Hexagonal Rb3Mn2FeF9 from first principles

The starting structure is that of CsFeF3 (P63/mmc), with the Fe on one of its sites replaced by Mn, and Cs replaced by Rb.

VASP relaxed the atoms and the lattice in PBE+U, with PBE PAW potentials (F, Mn_pv, Fe_pv, Rb_sv), a 520 eV cutoff, Gaussian smearing of 0.05 eV, U = 3.9 eV on Mn d, U = 5.3 eV on Fe d and 4×4×2 k-points along the computed cell's own vectors. r2SCAN was run once at that geometry, with no U, from the same starting spins. The spins are collinear and spin–orbit coupling is left out, so no moment has an orbital part. An atom's moment is the part within a sphere round it, so the atoms' moments needn't add up to the cell's. In a test, such moments on V to Ni lay typically 0.2 to 0.4 μB from measured ordered moments. In a test, a search of spin orders like the one below ended with antiparallel spins for three in four known antiferromagnets, and with parallel ones for seven in eight ferromagnets.

Computing times, on virtual CPUs of a shared Intel Xeon server
Method | k-points | Work | Runs | Total CPU time
PBE+U (VASP) | 4×4×2 | 1 cell of 30 atoms, relaxed | 6 | 5.5 h
r2SCAN (VASP) | 4×4×2 | 1 cell of 30 atoms, fixed geometry | 1 | 2.2 h
A total includes any relaxation, mostly from another method's geometry, and further runs for band edges, spin states, other properties or references, whose cells and meshes can differ.

The PBE+U formation energy is against the pure elements, each relaxed by the same method but with no U on Mn or Fe. It includes the fitted corrections of Wang et al. (2021) that the Materials Project uses: −0.462 eV for each F, −1.668 eV for each Mn and −2.256 eV for each Fe. In a test on known compounds, such values lay typically 0.05 eV per atom from measured enthalpies, and over 0.18 in one case of ten. It doesn't show whether the crystal is stable against other compounds.

The crystal is hexagonal (P63/mmc). Its 30-atom cell in extended XYZ format, in Å:
30
Lattice="6.1638 0 0 -3.0819 5.338 0 0 0 14.9566" pbc="T T T"
F -1.561 4.46 8.647
F 0 1.757 13.788
F 1.561 4.46 13.788
F -1.561 4.46 13.788
F 4.643 0.878 6.31
F 1.521 0.878 1.169
F -1.394 2.754 11.217
F 3.082 0.17 3.739
F 1.688 2.584 3.739
F 1.394 2.754 11.217
F 0 5.168 11.217
F 4.476 2.584 3.739
F 1.561 4.46 8.647
F 3.082 3.581 1.169
F 4.643 0.878 1.169
F 1.521 0.878 6.31
F 0 1.757 8.647
F 3.082 3.581 6.31
Mn 3.082 1.779 2.269
Mn 0 3.559 9.747
Mn 0 3.559 12.688
Mn 3.082 1.779 5.21
Fe 0 0 7.478
Fe 0 0 0
Rb 0 0 11.217
Rb 0 0 3.739
Rb 3.082 1.779 8.957
Rb 0 3.559 1.479
Rb 0 3.559 6
Rb 3.082 1.779 13.478

Spin moments in μB, in the same order of atoms:
PBE+U: 0.00 0.00 0.00 0.00 0.00 0.00 0.00 0.00 0.00 0.00 0.00 0.00 0.00 0.00 0.00 0.00 0.00 0.00 4.66 −4.66 4.66 −4.66 3.77 −3.77 0.00 0.00 0.00 0.00 0.00 0.00
r2SCAN: 0.00 0.00 0.00 0.00 0.00 0.00 0.00 0.00 0.00 0.00 0.00 0.00 0.00 0.00 0.00 0.00 0.00 0.00 4.59 −4.59 4.59 −4.59 3.67 −3.67 0.00 0.00 0.00 0.00 0.00 0.00

Net spin moment of the 30-atom cell: PBE+U gives 0.00 μB, r2SCAN gives 0.00 μB
Formation energy: PBE+U gives −2.937 eV/atom
Volume: PBE+U gives 16.40 Å³ per atom

In PBE+U the state given has antiparallel spins that cancel, and a gap at the computed k-points. Its spins started with sizes of 5 μB on Mn and 5 μB on Fe. The crystal was first relaxed from a start with parallel spins, and two other patterns of signs were then tried at that geometry. The lower lay 18 meV per atom of Fe or Mn below the first state, so it was relaxed in its turn and is the one given. The first had parallel spins, with a net moment of 28.00 μB for this cell. An order that wasn't tried may lie lower. The relaxation kept the symmetry of the atoms and their starting spins. Any distortions of under 0.02 Å were then averaged out.